Orthorhombic TaNb2Ag from first principles

This crystal was modelled from TaMo2Ag (Cmm2; itself made from Ta by substitution) by replacing Mo by Nb.

The geometry is from PBE (VASP, 450 eV cutoff) under symmetry constraints. Values from the machine-learned potential PET-OMat-S and PBEsol (ABINIT) follow a separate relaxation.

Computing times, on virtual CPUs of a shared server
Method | k-points | One run
PBE (VASP) | 14×14×4 | not given
PBEsol (ABINIT) | 14×14×4 | 2.2 min on 6 CPUs
PET-OMat-S | n/a | under 1 s on 1 CPU
One run is the wall time to compute the 4-atom cell from scratch, at fixed geometry with those k-points, plus any analysis of its bands, orbitals and charges, which differs between methods.

The density of states is a broadened average over interpolated bands, and can be 20% or more from the value at the Fermi level itself. The Fermi velocity is from interpolated bands, which at times puts it 10 to 20% too low.

The crystal is orthorhombic (Cmm2). Its primitive cell in POSCAR format:
TaNb2Ag
1.0
1.6989 -2.2281 0
1.6989 2.2281 0
0 0 9.4912
Nb Ag Ta
2 1 1
Direct
0 0 0.0012
0.5 0.5 0.753
0 0 0.4989
0.5 0.5 0.2468

Property | PBE | PET-OMat-S | PBEsol
Formation energy (eV/atom) | 0.088 | 0.095 | 0.075
Volume per atom (Å³) | 17.96 | 18.14 | 17.30
Bulk modulus (GPa) | 156 | 150 | n/a
Density of states at E_F (states/eV per atom) | 0.78 | n/a | 0.73
Shear modulus (GPa) | 48 | 43 | n/a
Debye temperature from elasticity (K) | 269 | 253 | n/a
Highest phonon at Γ (cm⁻¹) | 198 | 192 | n/a
Mean Fermi velocity (10⁵ m/s) | 4.1 | n/a | 4.3

It has no band gap in PBE, and the states at the Fermi level are mainly Nb d and Ta d.

At 0 K, PBE finds no imaginary vibration at the zone centre. In PBE it is unstable against its elements.